Relaxed structures: Ga2B3N5

Biaxial strain was applied to Ga2B3N5 in the (010) plane. Positive strain is tensile. Indices refer to the conventional cell of the ordered crystal (Cm). On the cubic axes of the simpler crystal in which B and Ga aren't told apart, (010) is of the type {110}. The atoms and the rest of the lattice relaxed, so that the only stress is the imposed one.

Ga2B3N5 (Cm), -1.5% biaxial strain in the (010) plane, relaxed in HSE06 (VASP):
{"group": "Cm", "cell": {"a": 9.019, "b": 2.785, "c": 6.82, "beta": 117.66}, "sites": [["B", "2a", 0.2038, 0, 0.7969], ["B", "2a", 0.4121, 0, 0.6221], ["B", "2a", 0.484, 0.5, 0.9698], ["Ga", "2a", 0.1089, 0.5, 0.4081], ["Ga", "2a", 0.2928, 0.5, 0.1919], ["N", "2a", 0.0104, 0, 0.7547], ["N", "2a", 0.0617, 0.5, 0.1028], ["N", "2a", 0.2319, 0, 0.5923], ["N", "2a", 0.2964, 0.5, 0.9201], ["N", "2a", 0.3981, 0, 0.3913]]}

Ga2B3N5 (Cm), -1.5% biaxial strain in the (010) plane, relaxed in PBEsol (VASP):
{"group": "Cm", "cell": {"a": 9.034, "b": 2.788, "c": 6.84, "beta": 117.79}, "sites": [["B", "2a", 0.2033, 0, 0.797], ["B", "2a", 0.4123, 0, 0.6226], ["B", "2a", 0.4841, 0.5, 0.9699], ["Ga", "2a", 0.1089, 0.5, 0.407], ["Ga", "2a", 0.2931, 0.5, 0.1922], ["N", "2a", 0.0104, 0, 0.7548], ["N", "2a", 0.0613, 0.5, 0.1018], ["N", "2a", 0.2321, 0, 0.5928], ["N", "2a", 0.2961, 0.5, 0.9197], ["N", "2a", 0.3984, 0, 0.3922]]}

Ga2B3N5 (Cm), -1.5% biaxial strain in the (010) plane, relaxed in r2SCAN (VASP):
{"group": "Cm", "cell": {"a": 9.054, "b": 2.798, "c": 6.856, "beta": 117.82}, "sites": [["B", "2a", 0.2036, 0, 0.7966], ["B", "2a", 0.4116, 0, 0.6216], ["B", "2a", 0.4841, 0.5, 0.9698], ["Ga", "2a", 0.1088, 0.5, 0.4074], ["Ga", "2a", 0.2929, 0.5, 0.1921], ["N", "2a", 0.0104, 0, 0.755], ["N", "2a", 0.0619, 0.5, 0.1029], ["N", "2a", 0.2318, 0, 0.5925], ["N", "2a", 0.2966, 0.5, 0.9203], ["N", "2a", 0.3982, 0, 0.3918]]}

Ga2B3N5 (Cm), -0.75% biaxial strain in the (010) plane, relaxed in HSE06 (VASP):
{"group": "Cm", "cell": {"a": 9.087, "b": 2.775, "c": 6.872, "beta": 117.66}, "sites": [["B", "2a", 0.2042, 0, 0.7967], ["B", "2a", 0.4119, 0, 0.6219], ["B", "2a", 0.4841, 0.5, 0.9699], ["Ga", "2a", 0.1082, 0.5, 0.4078], ["Ga", "2a", 0.2922, 0.5, 0.1915], ["N", "2a", 0.0102, 0, 0.7546], ["N", "2a", 0.062, 0.5, 0.1032], ["N", "2a", 0.2321, 0, 0.5924], ["N", "2a", 0.2967, 0.5, 0.9205], ["N", "2a", 0.3983, 0, 0.3916]]}

Ga2B3N5 (Cm), -0.75% biaxial strain in the (010) plane, relaxed in PBEsol (VASP):
{"group": "Cm", "cell": {"a": 9.103, "b": 2.778, "c": 6.892, "beta": 117.79}, "sites": [["B", "2a", 0.2037, 0, 0.7968], ["B", "2a", 0.4121, 0, 0.6223], ["B", "2a", 0.4842, 0.5, 0.9701], ["Ga", "2a", 0.1082, 0.5, 0.4067], ["Ga", "2a", 0.2925, 0.5, 0.1917], ["N", "2a", 0.0103, 0, 0.7548], ["N", "2a", 0.0616, 0.5, 0.1022], ["N", "2a", 0.2323, 0, 0.5929], ["N", "2a", 0.2965, 0.5, 0.9201], ["N", "2a", 0.3985, 0, 0.3925]]}

Ga2B3N5 (Cm), -0.75% biaxial strain in the (010) plane, relaxed in r2SCAN (VASP):
{"group": "Cm", "cell": {"a": 9.123, "b": 2.789, "c": 6.908, "beta": 117.82}, "sites": [["B", "2a", 0.2041, 0, 0.7964], ["B", "2a", 0.4115, 0, 0.6213], ["B", "2a", 0.4842, 0.5, 0.97], ["Ga", "2a", 0.1081, 0.5, 0.4072], ["Ga", "2a", 0.2925, 0.5, 0.1917], ["N", "2a", 0.0102, 0, 0.7549], ["N", "2a", 0.0623, 0.5, 0.1033], ["N", "2a", 0.2319, 0, 0.5925], ["N", "2a", 0.2969, 0.5, 0.9207], ["N", "2a", 0.3983, 0, 0.392]]}

Ga2B3N5 (Cm), +0.75% biaxial strain in the (010) plane, relaxed in HSE06 (VASP):
{"group": "Cm", "cell": {"a": 9.225, "b": 2.758, "c": 6.976, "beta": 117.66}, "sites": [["B", "2a", 0.2053, 0, 0.7964], ["B", "2a", 0.4116, 0, 0.6215], ["B", "2a", 0.4843, 0.5, 0.9703], ["Ga", "2a", 0.107, 0.5, 0.4075], ["Ga", "2a", 0.2913, 0.5, 0.1907], ["N", "2a", 0.0097, 0, 0.7545], ["N", "2a", 0.0627, 0.5, 0.1037], ["N", "2a", 0.2324, 0, 0.5925], ["N", "2a", 0.2972, 0.5, 0.9211], ["N", "2a", 0.3985, 0, 0.3919]]}

Ga2B3N5 (Cm), +0.75% biaxial strain in the (010) plane, relaxed in PBEsol (VASP):
{"group": "Cm", "cell": {"a": 9.24, "b": 2.761, "c": 6.996, "beta": 117.79}, "sites": [["B", "2a", 0.2047, 0, 0.7964], ["B", "2a", 0.4117, 0, 0.6219], ["B", "2a", 0.4845, 0.5, 0.9704], ["Ga", "2a", 0.1069, 0.5, 0.4064], ["Ga", "2a", 0.2916, 0.5, 0.1909], ["N", "2a", 0.0098, 0, 0.7547], ["N", "2a", 0.0623, 0.5, 0.1027], ["N", "2a", 0.2326, 0, 0.593], ["N", "2a", 0.297, 0.5, 0.9207], ["N", "2a", 0.3988, 0, 0.3929]]}

Ga2B3N5 (Cm), +0.75% biaxial strain in the (010) plane, relaxed in r2SCAN (VASP):
{"group": "Cm", "cell": {"a": 9.261, "b": 2.771, "c": 7.012, "beta": 117.82}, "sites": [["B", "2a", 0.2052, 0, 0.7962], ["B", "2a", 0.4112, 0, 0.6211], ["B", "2a", 0.4845, 0.5, 0.9705], ["Ga", "2a", 0.1068, 0.5, 0.4068], ["Ga", "2a", 0.2915, 0.5, 0.191], ["N", "2a", 0.0096, 0, 0.7546], ["N", "2a", 0.0629, 0.5, 0.1038], ["N", "2a", 0.2322, 0, 0.5925], ["N", "2a", 0.2974, 0.5, 0.9212], ["N", "2a", 0.3986, 0, 0.3923]]}

Ga2B3N5 (Cm), +1.5% biaxial strain in the (010) plane, relaxed in HSE06 (VASP):
{"group": "Cm", "cell": {"a": 9.293, "b": 2.751, "c": 7.028, "beta": 117.66}, "sites": [["B", "2a", 0.206, 0, 0.7963], ["B", "2a", 0.4115, 0, 0.6214], ["B", "2a", 0.4845, 0.5, 0.9705], ["Ga", "2a", 0.1064, 0.5, 0.4075], ["Ga", "2a", 0.2908, 0.5, 0.1904], ["N", "2a", 0.0093, 0, 0.7543], ["N", "2a", 0.063, 0.5, 0.1039], ["N", "2a", 0.2325, 0, 0.5925], ["N", "2a", 0.2974, 0.5, 0.9213], ["N", "2a", 0.3987, 0, 0.3921]]}

Ga2B3N5 (Cm), +1.5% biaxial strain in the (010) plane, relaxed in PBEsol (VASP):
{"group": "Cm", "cell": {"a": 9.309, "b": 2.753, "c": 7.048, "beta": 117.79}, "sites": [["B", "2a", 0.2054, 0, 0.7963], ["B", "2a", 0.4116, 0, 0.6217], ["B", "2a", 0.4846, 0.5, 0.9706], ["Ga", "2a", 0.1063, 0.5, 0.4064], ["Ga", "2a", 0.2911, 0.5, 0.1906], ["N", "2a", 0.0095, 0, 0.7545], ["N", "2a", 0.0626, 0.5, 0.1029], ["N", "2a", 0.2327, 0, 0.5931], ["N", "2a", 0.2972, 0.5, 0.9209], ["N", "2a", 0.399, 0, 0.3931]]}

Ga2B3N5 (Cm), +1.5% biaxial strain in the (010) plane, relaxed in r2SCAN (VASP):
{"group": "Cm", "cell": {"a": 9.33, "b": 2.763, "c": 7.064, "beta": 117.82}, "sites": [["B", "2a", 0.206, 0, 0.7961], ["B", "2a", 0.4111, 0, 0.621], ["B", "2a", 0.4846, 0.5, 0.9707], ["Ga", "2a", 0.1063, 0.5, 0.4069], ["Ga", "2a", 0.2911, 0.5, 0.1906], ["N", "2a", 0.0092, 0, 0.7544], ["N", "2a", 0.0632, 0.5, 0.1039], ["N", "2a", 0.2323, 0, 0.5926], ["N", "2a", 0.2976, 0.5, 0.9214], ["N", "2a", 0.3987, 0, 0.3924]]}

Ga2B3N5 (Cm), +1.5% biaxial strain in the (010) plane, other dimensions held, relaxed in HSE06 (VASP):
{"group": "Cm", "cell": {"a": 9.293, "b": 2.768, "c": 7.028, "beta": 117.66}, "sites": [["B", "2a", 0.2059, 0, 0.7963], ["B", "2a", 0.4113, 0, 0.6211], ["B", "2a", 0.4845, 0.5, 0.9704], ["Ga", "2a", 0.1067, 0.5, 0.4078], ["Ga", "2a", 0.2911, 0.5, 0.1907], ["N", "2a", 0.0093, 0, 0.7543], ["N", "2a", 0.063, 0.5, 0.1039], ["N", "2a", 0.2323, 0, 0.5924], ["N", "2a", 0.2975, 0.5, 0.9213], ["N", "2a", 0.3985, 0, 0.3918]]}

Ga2B3N5 (Cm), +1.5% biaxial strain in the (010) plane, other dimensions held, relaxed in PBEsol (VASP):
{"group": "Cm", "cell": {"a": 9.309, "b": 2.769, "c": 7.048, "beta": 117.79}, "sites": [["B", "2a", 0.2053, 0, 0.7963], ["B", "2a", 0.4114, 0, 0.6215], ["B", "2a", 0.4846, 0.5, 0.9705], ["Ga", "2a", 0.1066, 0.5, 0.4067], ["Ga", "2a", 0.2913, 0.5, 0.1909], ["N", "2a", 0.0095, 0, 0.7545], ["N", "2a", 0.0626, 0.5, 0.1029], ["N", "2a", 0.2326, 0, 0.5929], ["N", "2a", 0.2973, 0.5, 0.9209], ["N", "2a", 0.3988, 0, 0.3929]]}

Ga2B3N5 (Cm), +1.5% biaxial strain in the (010) plane, other dimensions held, relaxed in r2SCAN (VASP):
{"group": "Cm", "cell": {"a": 9.33, "b": 2.781, "c": 7.064, "beta": 117.82}, "sites": [["B", "2a", 0.2058, 0, 0.7961], ["B", "2a", 0.4109, 0, 0.6207], ["B", "2a", 0.4846, 0.5, 0.9706], ["Ga", "2a", 0.1065, 0.5, 0.4072], ["Ga", "2a", 0.2913, 0.5, 0.1909], ["N", "2a", 0.0092, 0, 0.7545], ["N", "2a", 0.0633, 0.5, 0.104], ["N", "2a", 0.2321, 0, 0.5924], ["N", "2a", 0.2977, 0.5, 0.9214], ["N", "2a", 0.3986, 0, 0.3922]]}
